Crystal record: PdPt2Sb2 (R-3m)

The starting structure is a calculated one from the Alexandria database (agm005972451).

r2SCAN: meta-GGA DFT (our DFT code), gave the structure
PBEsol: plane-wave DFT (our DFT code), relaxed for itself
MACE-MPA-0: machine-learned potential, relaxed for itself

Computing times, on virtual CPUs of a shared AMD EPYC server
Method | k-points | One run
r2SCAN (our DFT code) | 11×11×11 | 70 s on 1 CPU
r2SCAN (VASP) | 11×11×11 | not given
PBEsol (our DFT code) | 11×11×11 | 44 s on 1 CPU
r2SCAN+SOC (our DFT code) | 11×11×11 | 78 s on 2 CPUs
HSE06 (our DFT code) | 10×10×10 | 49 s on 12 CPUs
HSEsol (our DFT code) | 10×10×10 | 40 s on 12 CPUs
MACE-MPA-0 | n/a | under 1 s on 1 CPU
One run is the wall time to compute the 5-atom cell from scratch, at fixed geometry with those k-points, plus any analysis of its bands, orbitals and charges, which differs between methods.

The density of states is a broadened average over interpolated bands, and can be 20% or more from the value at the Fermi level itself.

Formation energy (eV/atom): r2SCAN gives −0.422, PBEsol gives −0.392, MACE-MPA-0 gives −0.378
Volume per atom (Å³): r2SCAN gives 19.94, PBEsol gives 19.52, MACE-MPA-0 gives 20.31
Bulk modulus (GPa): PBEsol gives 144, MACE-MPA-0 gives 114
Density of states at E_F (states/eV per atom): r2SCAN gives 0.36, PBEsol gives 0.37
Shear modulus (GPa): PBEsol gives 31, MACE-MPA-0 gives 16
Debye temperature from elasticity (K): PBEsol gives 196, MACE-MPA-0 gives 144
Highest phonon at Γ (cm⁻¹): PBEsol gives 188, MACE-MPA-0 gives 166

It has no band gap in r2SCAN. It has none in HSE06 or HSEsol either.

At 0 K, PBEsol finds no imaginary vibration at the zone centre, though MACE-MPA-0 finds a vibration that is very soft or unstable.

The crystal is trigonal (R-3m). Its primitive cell in fractional coordinates:
a, b, c = 4.028, 4.028, 7.465 Å; α, β, γ = 105.65°, 105.65°, 60°
Pd 0 0 0
Sb 0.4076 0.4076 0.2229
Sb 0.5924 0.5924 0.7771
Pt 0.131 0.131 0.393
Pt 0.869 0.869 0.607